Relaxed structures: Hg2Zn3Te5

In Hg2Zn3Te5, every Zn atom was replaced by Mg or Cd. Each began in the structure of Hg2Zn3Te5, and the atoms and the lattice relaxed within its symmetry.

Hg2Zn3Te5 (R3m), relaxed in PBEsol (VASP):
{"group": "R3m", "cell": {"a": 4.415, "c": 54.243}, "sites": [["Hg", "3a", 0, 0, 0.0999], ["Hg", "3a", 0, 0, 0.2983], ["Te", "3a", 0, 0, 0.0484], ["Te", "3a", 0, 0, 0.2469], ["Te", "3a", 0, 0, 0.4535], ["Te", "3a", 0, 0, 0.652], ["Te", "3a", 0, 0, 0.8501], ["Zn", "3a", 0, 0, 0.5019], ["Zn", "3a", 0, 0, 0.7004], ["Zn", "3a", 0, 0, 0.8987]]}

Hg2Zn3Te5 (R3m), relaxed in WC (SIESTA):
{"group": "R3m", "cell": {"a": 4.453, "c": 54.605}, "sites": [["Hg", "3a", 0, 0, 0.1], ["Hg", "3a", 0, 0, 0.2985], ["Te", "3a", 0, 0, 0.0486], ["Te", "3a", 0, 0, 0.2471], ["Te", "3a", 0, 0, 0.4533], ["Te", "3a", 0, 0, 0.6518], ["Te", "3a", 0, 0, 0.8499], ["Zn", "3a", 0, 0, 0.5019], ["Zn", "3a", 0, 0, 0.7003], ["Zn", "3a", 0, 0, 0.8986]]}

Hg2Mg3Te5 (R3m), relaxed in PBEsol (VASP):
{"group": "R3m", "cell": {"a": 4.59, "c": 55.698}, "sites": [["Hg", "3a", 0, 0, 0.7002], ["Hg", "3a", 0, 0, 0.9], ["Mg", "3a", 0, 0, 0.0999], ["Mg", "3a", 0, 0, 0.2995], ["Mg", "3a", 0, 0, 0.4994], ["Te", "3a", 0, 0, 0.1501], ["Te", "3a", 0, 0, 0.3497], ["Te", "3a", 0, 0, 0.5496], ["Te", "3a", 0, 0, 0.7509], ["Te", "3a", 0, 0, 0.9507]]}

Hg2Mg3Te5 (R3m), relaxed in WC (SIESTA):
{"group": "R3m", "cell": {"a": 4.61, "c": 55.909}, "sites": [["Hg", "3a", 0, 0, 0.7], ["Hg", "3a", 0, 0, 0.8998], ["Mg", "3a", 0, 0, 0.1], ["Mg", "3a", 0, 0, 0.2996], ["Mg", "3a", 0, 0, 0.4995], ["Te", "3a", 0, 0, 0.1502], ["Te", "3a", 0, 0, 0.3499], ["Te", "3a", 0, 0, 0.5497], ["Te", "3a", 0, 0, 0.7507], ["Te", "3a", 0, 0, 0.9506]]}

Hg2Cd3Te5 (R3m), relaxed in HSE06 (VASP):
{"group": "R3m", "cell": {"a": 4.643, "c": 56.794}, "sites": [["Cd", "3a", 0, 0, 0.5], ["Cd", "3a", 0, 0, 0.7001], ["Cd", "3a", 0, 0, 0.9001], ["Hg", "3a", 0, 0, 0.1], ["Hg", "3a", 0, 0, 0.3], ["Te", "3a", 0, 0, 0.0499], ["Te", "3a", 0, 0, 0.25], ["Te", "3a", 0, 0, 0.4499], ["Te", "3a", 0, 0, 0.65], ["Te", "3a", 0, 0, 0.85]]}

Hg2Cd3Te5 (R3m), relaxed in PBEsol (VASP):
{"group": "R3m", "cell": {"a": 4.602, "c": 56.233}, "sites": [["Cd", "3a", 0, 0, 0.1], ["Cd", "3a", 0, 0, 0.2999], ["Cd", "3a", 0, 0, 0.4999], ["Hg", "3a", 0, 0, 0.7], ["Hg", "3a", 0, 0, 0.9], ["Te", "3a", 0, 0, 0.1501], ["Te", "3a", 0, 0, 0.3499], ["Te", "3a", 0, 0, 0.5499], ["Te", "3a", 0, 0, 0.7502], ["Te", "3a", 0, 0, 0.9501]]}

Hg2Cd3Te5 (R3m), relaxed in WC (SIESTA):
{"group": "R3m", "cell": {"a": 4.613, "c": 56.35}, "sites": [["Cd", "3a", 0, 0, 0.5002], ["Cd", "3a", 0, 0, 0.7], ["Cd", "3a", 0, 0, 0.8998], ["Hg", "3a", 0, 0, 0.1002], ["Hg", "3a", 0, 0, 0.3001], ["Te", "3a", 0, 0, 0.05], ["Te", "3a", 0, 0, 0.2498], ["Te", "3a", 0, 0, 0.4501], ["Te", "3a", 0, 0, 0.65], ["Te", "3a", 0, 0, 0.8498]]}

Hg2Cd3Te5 (R3m), held on the lattice of Hg2Zn3Te5, relaxed in HSE06 (VASP):
{"group": "R3m", "cell": {"a": 4.462, "c": 54.758}, "sites": [["Cd", "3a", 0, 0, 0.5], ["Cd", "3a", 0, 0, 0.7001], ["Cd", "3a", 0, 0, 0.9], ["Hg", "3a", 0, 0, 0.0999], ["Hg", "3a", 0, 0, 0.2999], ["Te", "3a", 0, 0, 0.0499], ["Te", "3a", 0, 0, 0.2499], ["Te", "3a", 0, 0, 0.4501], ["Te", "3a", 0, 0, 0.6501], ["Te", "3a", 0, 0, 0.85]]}

Hg2Cd3Te5 (R3m), held on the lattice of Hg2Zn3Te5, relaxed in PBEsol (VASP):
{"group": "R3m", "cell": {"a": 4.415, "c": 54.243}, "sites": [["Cd", "3a", 0, 0, 0.5001], ["Cd", "3a", 0, 0, 0.7001], ["Cd", "3a", 0, 0, 0.8999], ["Hg", "3a", 0, 0, 0.0999], ["Hg", "3a", 0, 0, 0.2998], ["Te", "3a", 0, 0, 0.0499], ["Te", "3a", 0, 0, 0.2498], ["Te", "3a", 0, 0, 0.4503], ["Te", "3a", 0, 0, 0.6502], ["Te", "3a", 0, 0, 0.85]]}

Hg2Cd3Te5 (R3m), held on the lattice of Hg2Zn3Te5, relaxed in r2SCAN (VASP):
{"group": "R3m", "cell": {"a": 4.448, "c": 54.726}, "sites": [["Cd", "3a", 0, 0, 0.1001], ["Cd", "3a", 0, 0, 0.3], ["Cd", "3a", 0, 0, 0.5], ["Hg", "3a", 0, 0, 0.7002], ["Hg", "3a", 0, 0, 0.9001], ["Te", "3a", 0, 0, 0.1499], ["Te", "3a", 0, 0, 0.3498], ["Te", "3a", 0, 0, 0.5497], ["Te", "3a", 0, 0, 0.7502], ["Te", "3a", 0, 0, 0.9501]]}

Hg2Cd3Te5 (R3m), held on the lattice of Hg2Zn3Te5, relaxed in WC (SIESTA):
{"group": "R3m", "cell": {"a": 4.453, "c": 54.606}, "sites": [["Cd", "3a", 0, 0, 0.5003], ["Cd", "3a", 0, 0, 0.7], ["Cd", "3a", 0, 0, 0.8997], ["Hg", "3a", 0, 0, 0.1001], ["Hg", "3a", 0, 0, 0.2999], ["Te", "3a", 0, 0, 0.0499], ["Te", "3a", 0, 0, 0.2497], ["Te", "3a", 0, 0, 0.4504], ["Te", "3a", 0, 0, 0.6502], ["Te", "3a", 0, 0, 0.8499]]}
